LaCoInGaBi (Pmm2)

LaCoInGaBi was built from LaCoIn2Bi (P4/mmm) by making a 2 + 2 superlattice of In and Ga (100) planes.

Method
We optimised the atoms and lattice with plane-wave r2SCAN, keeping the symmetry. For comparison we relaxed it with the hybrid HSE06, PBEsol and the machine-learned potential PET-OMat-S.

Computing times, on virtual CPUs of a shared AMD EPYC server
Method | k-points | One run
r2SCAN | 7×7×4 | 2.4 min on 1 CPU
PBEsol | 7×7×4 | 77 s on 1 CPU
r2SCAN (second run) | 7×7×4 | 91 s on 1 CPU
HSE06 | 7×7×4 | 91 s on 8 CPUs
PET-OMat-S | n/a | under 1 s on 1 CPU
One run is the wall time to compute the 10-atom cell from scratch, at fixed geometry with those k-points, plus any analysis of its bands, orbitals and charges, which differs between methods.

The properties listed below are for a state with no moment on Co. HSE06 tends to make a metal's bands too wide and its moments too large, so a GGA is often nearer to measurement. The density of states is a broadened average over interpolated bands, and can be 20% or more from the value at the Fermi level itself.

Structure
The crystal is orthorhombic (Pmm2). Its primitive cell in POSCAR format:
LaCoInGaBi
1.0
4.8693 0 0
0 5.1224 0
0 0 9.6959
Co Ga In La Bi
2 2 2 2 2
Direct
0 0.5 0.0121
0 0.5 0.4876
0.5 0.5 0.0149
0 0.5 0.2499
0.5 0.5 0.4909
0 0.5 0.7502
0 0 0.0044
0 0 0.4938
0.5 0 0.2466
0.5 0 0.7497

Stability
At 0 K, PBEsol finds no imaginary vibration at the zone centre, though HSE06 finds a vibration that is very soft or unstable.

Properties
Property | Method and value
Formation energy (eV/atom) | r2SCAN gives −0.383, HSE06 gives −0.334, PBEsol gives −0.402, PET-OMat-S gives −0.386
Volume per atom (Å³) | r2SCAN gives 24.18, HSE06 gives 24.03, PBEsol gives 23.43, PET-OMat-S gives 24.76
Bulk modulus (GPa) | r2SCAN gives 69, PBEsol gives 73, PET-OMat-S gives 60
Density of states within 0.4 eV of E_F (states/eV per atom) | r2SCAN gives 0.64, HSE06 gives 0.45, PBEsol gives 0.68
Shear modulus (GPa) | r2SCAN gives 27, PBEsol gives 28, PET-OMat-S gives 25
Debye temperature from elasticity (K) | r2SCAN gives 210, PBEsol gives 215, PET-OMat-S gives 204

It has no band gap in r2SCAN. It has none in HSE06 either.